Relaxed structures from a DFT study of F on S's site in CdS (F-43m)

They can include metastable forms and reference structures, such as a clean host or a free molecule. Learned potentials proposed many of the starting structures, and made any amorphous part.

A periodic cell (Cd27FS26, charge -1), relaxed in r2SCAN:
54
Lattice="-8.8163 0 8.8163 0 8.8163 8.8163 -8.8163 8.8163 0" pbc="T T T"
Cd -5.878 2.95 2.991
Cd -0.126 3.08 3
Cd -8.829 5.878 3.017
Cd -3.018 5.964 3.01
Cd -11.737 8.803 2.961
S -7.311 7.375 4.387
S -10.286 10.297 4.447
S -4.416 4.408 4.473
Cd -5.851 11.677 5.839
Cd -5.905 5.926 5.902
Cd -14.71 8.796 5.932
Cd -8.781 8.794 5.875
Cd -11.781 11.756 5.949
Cd -8.848 2.884 6.017
Cd -8.817 14.747 5.962
S -7.309 4.393 7.378
S -10.273 7.329 7.355
S -4.401 7.353 7.391
S -13.253 10.276 7.421
S -7.353 10.279 7.384
S -10.297 13.231 7.402
Cd -11.68 2.872 8.819
Cd -8.815 5.833 8.838
Cd -14.653 5.853 8.824
Cd -11.758 8.777 8.853
Cd -5.878 8.819 8.861
Cd -8.817 11.765 8.862
Cd -11.75 14.733 8.892
Cd -14.792 11.645 8.964
Cd -17.173 8.984 9.301
F -8.02 2.462 9.87
S -10.407 4.497 10.318
S -7.362 7.333 10.324
S -13.255 7.353 10.307
S -10.293 10.271 10.319
S -4.405 10.283 10.334
S -13.251 13.182 10.322
S -7.342 13.223 10.328
S -10.23 16.188 10.322
Cd -15.094 9.017 11.3
Cd -8.825 8.82 11.807
Cd -11.816 11.693 11.827
Cd -14.699 14.688 11.791
S -13.335 10.145 13.142
S -10.299 7.361 13.292
S -7.348 10.281 13.279
S -10.286 13.145 13.276
S -16.18 13.22 13.278
S -13.217 16.15 13.264
Cd -11.762 8.899 14.749
Cd -11.756 14.655 14.726
S -13.213 13.135 16.174
S -10.165 10.132 16.332
S -16.164 16.177 16.255

A periodic cell (Cd27FS26, charge +1), relaxed in HSE06:
54
Lattice="-8.8163 0 8.8163 0 8.8163 8.8163 -8.8163 8.8163 0" pbc="T T T"
Cd -5.879 2.942 2.938
Cd -2.987 5.927 2.94
Cd -0.312 3.255 3.244
S -4.411 4.407 4.413
S -7.332 7.373 4.353
S -10.311 10.259 4.433
Cd -2.986 2.942 5.922
Cd -5.892 5.884 5.88
Cd -8.779 8.816 5.878
Cd -5.867 11.723 5.878
S -10.251 7.315 7.315
S -4.409 7.341 7.349
S -13.228 10.214 7.346
S -7.345 10.283 7.35
S -10.291 13.224 7.349
S -7.333 4.346 7.38
Cd -8.782 5.886 8.804
Cd -17.542 8.802 8.8
Cd -11.692 8.796 8.792
Cd -5.88 8.82 8.816
Cd -14.667 11.679 8.788
Cd -2.941 11.718 8.801
Cd -8.82 11.76 8.816
Cd -5.857 14.628 8.789
Cd -11.758 14.701 8.831
F -15.891 9.993 10.003
S -13.231 7.341 10.218
S -10.318 4.431 10.254
S -7.346 7.341 10.286
S -10.28 10.274 10.278
S -4.41 10.281 10.283
S -13.258 13.162 10.27
S -7.34 13.211 10.279
S -10.227 16.193 10.269
Cd -5.867 5.884 11.718
Cd -14.673 8.795 11.675
Cd -2.939 8.814 11.713
Cd -11.743 11.75 11.745
Cd -8.81 14.682 11.745
Cd -8.816 8.822 11.752
S -10.287 7.342 13.227
S -13.256 10.263 13.169
S -7.34 10.273 13.216
S -10.27 13.202 13.208
S -13.191 16.131 13.186
S -16.136 13.246 13.253
Cd -5.856 8.793 14.623
Cd -8.818 5.929 14.741
Cd -11.757 8.828 14.696
Cd -8.81 11.75 14.678
Cd -11.738 14.683 14.672
S -13.192 13.185 16.132
S -10.227 10.261 16.195
S -16.096 16.161 16.168

A periodic cell (Cd27FS26, net moment 1 μB), relaxed in HSE06:
54
Lattice="-8.8163 0 8.8163 0 8.8163 8.8163 -8.8163 8.8163 0" pbc="T T T"
Cd -2.94 0.012 2.941
Cd -5.872 2.953 2.94
Cd -8.816 5.883 2.937
S -4.404 4.412 4.409
S -7.345 7.364 4.391
S -10.261 10.291 4.386
Cd -5.872 0.011 5.871
Cd -8.811 2.949 5.876
Cd -2.937 2.941 5.877
Cd -11.754 5.887 5.875
Cd -5.876 5.885 5.881
Cd -8.818 8.83 5.879
S -10.281 7.344 7.347
S -7.347 10.289 7.35
S -10.284 13.23 7.345
S -7.34 4.383 7.371
S -4.406 7.351 7.35
S -13.244 10.289 7.368
Cd -11.752 2.95 8.819
Cd -14.691 5.883 8.814
Cd -8.812 5.883 8.817
Cd -2.94 5.886 8.822
Cd -11.749 8.829 8.81
Cd -5.877 8.83 8.817
Cd -8.819 11.772 8.813
Cd -17.579 8.87 8.865
Cd -14.766 11.681 8.886
S -10.257 4.383 10.29
S -13.238 7.366 10.284
S -7.344 7.35 10.285
F -16.147 10.184 10.285
S -10.281 10.288 10.284
S -4.406 10.288 10.287
S -13.25 13.198 10.278
S -7.343 13.225 10.286
S -10.263 16.185 10.285
Cd -14.736 8.862 11.709
Cd -17.558 11.682 11.68
Cd -11.755 11.768 11.748
Cd -11.748 5.885 11.751
Cd -5.88 5.881 11.751
Cd -8.813 8.83 11.753
S -10.282 7.351 13.223
S -13.241 10.286 13.204
S -7.341 10.288 13.222
S -16.167 13.199 13.199
S -10.282 13.222 13.224
S -13.224 16.16 13.221
Cd -8.809 5.887 14.689
Cd -11.753 8.823 14.693
Cd -14.697 11.767 14.691
S -10.262 10.286 16.183
S -13.221 13.222 16.163
S -16.159 16.183 16.181

A periodic cell (Cd27FS26, charge -1), relaxed in HSE06:
54
Lattice="-8.8163 0 8.8163 0 8.8163 8.8163 -8.8163 8.8163 0" pbc="T T T"
F -7.534 10.094 2.713
Cd -5.883 2.957 2.929
Cd -5.837 8.755 3.075
Cd -8.876 11.801 3.052
S -4.399 4.426 4.381
S -10.367 10.29 4.446
S -7.354 7.265 4.454
Cd -8.824 8.825 5.817
Cd -2.989 2.969 5.923
Cd -5.862 5.84 5.928
S -7.368 4.394 7.332
S -10.303 7.344 7.316
S -4.395 7.357 7.348
S -13.252 10.277 7.322
S -7.355 10.287 7.306
S -10.281 13.25 7.348
Cd -8.81 5.881 8.767
Cd -11.774 8.846 8.765
Cd -5.886 8.837 8.789
Cd -8.817 11.765 8.789
Cd -15.125 11.343 8.902
Cd -11.741 14.726 8.875
Cd -17.142 9.322 8.956
S -13.35 13.117 10.151
S -10.159 16.298 10.176
S -10.263 4.393 10.279
S -13.255 7.383 10.277
S -7.361 7.357 10.254
S -10.29 10.283 10.254
S -4.417 10.305 10.258
S -7.343 13.23 10.255
Cd -5.864 5.841 11.663
Cd -11.754 5.9 11.715
Cd -8.814 8.842 11.739
Cd -2.893 8.815 11.674
Cd -11.819 11.791 11.663
Cd -8.841 14.757 11.678
S -10.316 13.242 13.128
S -13.211 16.144 13.127
S -10.286 7.353 13.199
S -13.178 10.3 13.241
S -7.35 10.298 13.206
S -16.154 13.272 13.233
Cd -5.848 8.797 14.643
Cd -11.759 14.706 14.636
Cd -8.803 5.946 14.724
Cd -11.699 8.835 14.729
Cd -14.692 11.769 14.66
Cd -8.858 11.808 14.656
S -13.218 13.241 16.137
S -10.252 10.312 16.161
S -16.145 16.209 16.156
Cd -11.741 11.756 17.587
Cd -14.713 14.723 17.587

A periodic cell (Cd27FS26, charge +1), relaxed in DD-RSH-CAM:
54
Lattice="-8.8163 0 8.8163 0 8.8163 8.8163 -8.8163 8.8163 0" pbc="T T T"
Cd -5.879 2.942 2.938
Cd -2.987 5.927 2.94
Cd -0.312 3.255 3.244
S -4.411 4.407 4.413
S -7.332 7.373 4.353
S -10.311 10.259 4.433
Cd -2.986 2.942 5.922
Cd -5.892 5.884 5.88
Cd -8.779 8.816 5.878
Cd -5.867 11.723 5.878
S -10.251 7.315 7.315
S -4.409 7.341 7.349
S -13.228 10.214 7.346
S -7.345 10.283 7.35
S -10.291 13.224 7.349
S -7.333 4.346 7.38
Cd -8.782 5.886 8.804
Cd -17.542 8.802 8.8
Cd -11.692 8.796 8.792
Cd -5.88 8.82 8.816
Cd -14.667 11.679 8.788
Cd -2.941 11.718 8.801
Cd -8.82 11.76 8.816
Cd -5.857 14.628 8.789
Cd -11.758 14.701 8.831
F -15.891 9.993 10.003
S -13.231 7.341 10.218
S -10.318 4.431 10.254
S -7.346 7.341 10.286
S -10.28 10.274 10.278
S -4.41 10.281 10.283
S -13.258 13.162 10.27
S -7.34 13.211 10.279
S -10.227 16.193 10.269
Cd -5.867 5.884 11.718
Cd -14.673 8.795 11.675
Cd -2.939 8.814 11.713
Cd -11.743 11.75 11.745
Cd -8.81 14.682 11.745
Cd -8.816 8.822 11.752
S -10.287 7.342 13.227
S -13.256 10.263 13.169
S -7.34 10.273 13.216
S -10.27 13.202 13.208
S -13.191 16.131 13.186
S -16.136 13.246 13.253
Cd -5.856 8.793 14.623
Cd -8.818 5.929 14.741
Cd -11.757 8.828 14.696
Cd -8.81 11.75 14.678
Cd -11.738 14.683 14.672
S -13.192 13.185 16.132
S -10.227 10.261 16.195
S -16.096 16.161 16.168

A periodic cell (Cd27FS26, net moment 1 μB), relaxed in DD-RSH-CAM:
54
Lattice="-8.8163 0 8.8163 0 8.8163 8.8163 -8.8163 8.8163 0" pbc="T T T"
Cd -2.939 0.012 2.941
Cd -5.872 2.953 2.94
Cd -8.815 5.885 2.937
S -4.403 4.414 4.409
S -7.341 7.369 4.386
S -10.256 10.294 4.381
Cd -5.872 0.01 5.873
Cd -8.81 2.948 5.878
Cd -2.937 2.939 5.877
Cd -11.754 5.886 5.875
Cd -5.878 5.885 5.882
Cd -8.817 8.829 5.878
S -10.281 7.345 7.348
S -4.405 7.351 7.349
S -7.347 10.29 7.349
S -10.285 13.231 7.344
S -7.337 4.379 7.375
S -13.249 10.292 7.372
Cd -11.75 2.948 8.819
Cd -14.691 5.884 8.814
Cd -8.812 5.881 8.818
Cd -2.94 5.886 8.824
Cd -11.751 8.829 8.811
Cd -5.877 8.829 8.817
Cd -8.819 11.772 8.813
Cd -17.568 8.88 8.876
Cd -14.776 11.671 8.896
S -10.253 4.378 10.293
S -13.242 7.37 10.288
S -7.344 7.35 10.285
F -16.147 10.185 10.285
S -10.282 10.288 10.284
S -4.406 10.289 10.287
S -13.254 13.194 10.275
S -7.343 13.226 10.286
S -10.259 16.19 10.282
Cd -11.748 5.884 11.749
Cd -14.747 8.872 11.697
Cd -17.548 11.672 11.67
Cd -11.757 11.767 11.748
Cd -5.88 5.879 11.751
Cd -8.813 8.829 11.753
S -10.283 7.351 13.223
S -13.246 10.283 13.199
S -7.341 10.289 13.222
S -16.171 13.195 13.195
S -10.282 13.222 13.223
S -13.224 16.161 13.221
Cd -8.808 5.887 14.689
Cd -11.753 8.825 14.693
Cd -14.697 11.766 14.69
S -10.258 10.283 16.188
S -13.221 13.222 16.163
S -16.162 16.188 16.186

A periodic cell (Cd27FS26, charge -1), relaxed in DD-RSH-CAM:
54
Lattice="-8.8163 0 8.8163 0 8.8163 8.8163 -8.8163 8.8163 0" pbc="T T T"
F -7.521 10.097 2.719
Cd -5.881 2.959 2.927
Cd -8.854 11.776 3.034
Cd -5.855 8.771 3.065
S -4.399 4.426 4.386
S -7.356 7.265 4.447
S -10.364 10.29 4.436
Cd -8.827 8.822 5.817
Cd -2.985 2.966 5.921
Cd -5.862 5.842 5.929
S -7.355 4.388 7.336
S -10.305 7.342 7.321
S -13.26 10.292 7.327
S -7.355 10.289 7.307
S -4.385 7.346 7.357
S -10.293 13.258 7.352
Cd -8.808 5.873 8.768
Cd -11.78 8.85 8.764
Cd -5.882 8.833 8.788
Cd -8.821 11.771 8.788
Cd -15.121 11.349 8.912
Cd -11.739 14.726 8.889
Cd -17.153 9.313 8.969
S -13.355 13.11 10.13
S -10.153 16.309 10.16
S -10.261 4.39 10.284
S -13.257 7.386 10.279
S -7.358 7.354 10.255
S -10.294 10.288 10.254
S -4.412 10.301 10.259
S -7.345 13.234 10.257
Cd -5.858 5.833 11.656
Cd -11.755 5.901 11.717
Cd -8.815 8.841 11.737
Cd -2.89 8.809 11.67
Cd -11.825 11.797 11.658
Cd -8.849 14.762 11.674
S -10.31 13.236 13.13
S -13.219 16.149 13.125
S -10.285 7.354 13.203
S -13.179 10.301 13.235
S -7.349 10.298 13.207
S -16.156 13.271 13.225
Cd -5.85 8.801 14.65
Cd -11.76 14.707 14.631
Cd -8.804 5.941 14.725
Cd -11.704 8.835 14.73
Cd -14.69 11.775 14.659
Cd -8.855 11.802 14.665
S -13.215 13.244 16.143
S -10.249 10.299 16.167
S -16.157 16.217 16.158
Cd -11.735 11.755 17.589
Cd -14.716 14.73 17.586
